Relaxed structures: CaO2

In CaO2, every O atom was replaced by S or Se. Each began in the structure of CaO2, and the atoms and the lattice relaxed within its symmetry.

CaO2 (Cmcm), relaxed in WC (Quantum ESPRESSO):
{"group": "Cmcm", "cell": {"a": 4.518, "b": 8.137, "c": 4.537}, "sites": [["Ca", "4c", 0, 0.1484, 0.75], ["O", "8g", 0.1665, 0.1285, 0.25]]}

CaO2 (Cmcm), relaxed in TM (VASP):
{"group": "Cmcm", "cell": {"a": 4.341, "b": 8.39, "c": 4.558}, "sites": [["Ca", "4c", 0, 0.1439, 0.75], ["O", "8g", 0.1764, 0.1267, 0.25]]}

CaO2 (Cmcm), relaxed in r2SCAN+D3(BJ) (our DFT code):
{"group": "Cmcm", "cell": {"a": 4.398, "b": 8.241, "c": 4.542}, "sites": [["Ca", "4c", 0, 0.146, 0.75], ["O", "8g", 0.1705, 0.1279, 0.25]]}

CaO2 (Cmcm), relaxed in HISS (our DFT code):
{"group": "Cmcm", "cell": {"a": 4.625, "b": 8.031, "c": 4.562}, "sites": [["Ca", "4c", 0, 0.1514, 0.25], ["O", "8g", 0.1571, 0.1307, 0.75]]}

CaS2 (Cmcm), unstable to distortion according to a learned potential, relaxed in PBEsol (our DFT code):
{"group": "Cmcm", "cell": {"a": 5.086, "b": 10.314, "c": 5.343}, "sites": [["Ca", "4c", 0, 0.1361, 0.75], ["S", "8g", 0.2096, 0.1232, 0.25]]}

CaS2 (Cmcm), unstable to distortion according to a learned potential, relaxed in WC (Quantum ESPRESSO):
{"group": "Cmcm", "cell": {"a": 5.087, "b": 10.323, "c": 5.346}, "sites": [["Ca", "4c", 0, 0.1362, 0.75], ["S", "8g", 0.2101, 0.1231, 0.25]]}

CaS2 (Cmcm), unstable to distortion according to a learned potential, relaxed in TM (VASP):
{"group": "Cmcm", "cell": {"a": 5.176, "b": 10.349, "c": 5.377}, "sites": [["Ca", "4c", 0, 0.1369, 0.75], ["S", "8g", 0.2058, 0.1231, 0.25]]}

CaS2 (Cmcm), unstable to distortion according to a learned potential, relaxed in r2SCAN+D3(BJ) (our DFT code):
{"group": "Cmcm", "cell": {"a": 5.171, "b": 10.321, "c": 5.383}, "sites": [["Ca", "4c", 0, 0.1368, 0.75], ["S", "8g", 0.2052, 0.1237, 0.25]]}

CaS2 (Cmcm), unstable to distortion according to a learned potential, relaxed in HISS (our DFT code):
{"group": "Cmcm", "cell": {"a": 5.255, "b": 10.346, "c": 5.422}, "sites": [["Ca", "4c", 0, 0.1372, 0.75], ["S", "8g", 0.1999, 0.1244, 0.25]]}

CaS2 (Cmcm), unstable to distortion according to a learned potential, relaxed in HSE06 (our DFT code):
{"group": "Cmcm", "cell": {"a": 5.273, "b": 10.371, "c": 5.424}, "sites": [["Ca", "4c", 0, 0.1368, 0.75], ["S", "8g", 0.2007, 0.1242, 0.25]]}

CaSe2 (Cmcm), relaxed in r2SCAN (our DFT code) (doubtful: the k-mesh, or the interpolation on it, may be too coarse):
{"group": "Cmcm", "cell": {"a": 5.344, "b": 11.042, "c": 5.422}, "sites": [["Ca", "4c", 0, 0.1325, 0.75], ["Se", "8g", 0.2337, 0.3809, 0.75]]}

CaSe2 (Cmcm), relaxed in PBEsol (our DFT code) (doubtful: the k-mesh, or the interpolation on it, may be too coarse):
{"group": "Cmcm", "cell": {"a": 5.338, "b": 10.772, "c": 5.373}, "sites": [["Ca", "4c", 0, 0.1347, 0.75], ["Se", "8g", 0.2457, 0.3823, 0.75]]}

CaSe2 (Cmcm), relaxed in TM (VASP) (doubtful: the k-mesh, or the interpolation on it, may be too coarse):
{"group": "Cmcm", "cell": {"a": 5.33, "b": 10.954, "c": 5.391}, "sites": [["Ca", "4c", 0, 0.1316, 0.75], ["Se", "8g", 0.2337, 0.381, 0.75]]}

CaSe2 (Cmcm), relaxed in r2SCAN+D3(BJ) (our DFT code) (doubtful: the k-mesh, or the interpolation on it, may be too coarse):
{"group": "Cmcm", "cell": {"a": 5.322, "b": 10.948, "c": 5.378}, "sites": [["Ca", "4c", 0, 0.1323, 0.75], ["Se", "8g", 0.2339, 0.381, 0.75]]}

CaSe2 (Cmcm), relaxed in HISS (our DFT code):
{"group": "Cmcm", "cell": {"a": 5.328, "b": 11.223, "c": 5.428}, "sites": [["Ca", "4c", 0, 0.1326, 0.75], ["Se", "8g", 0.2223, 0.3799, 0.75]]}

CaSe2 (Cmcm), relaxed in HSE06 (our DFT code):
{"group": "Cmcm", "cell": {"a": 5.321, "b": 11.209, "c": 5.451}, "sites": [["Ca", "4c", 0, 0.1321, 0.75], ["Se", "8g", 0.2249, 0.3796, 0.75]]}
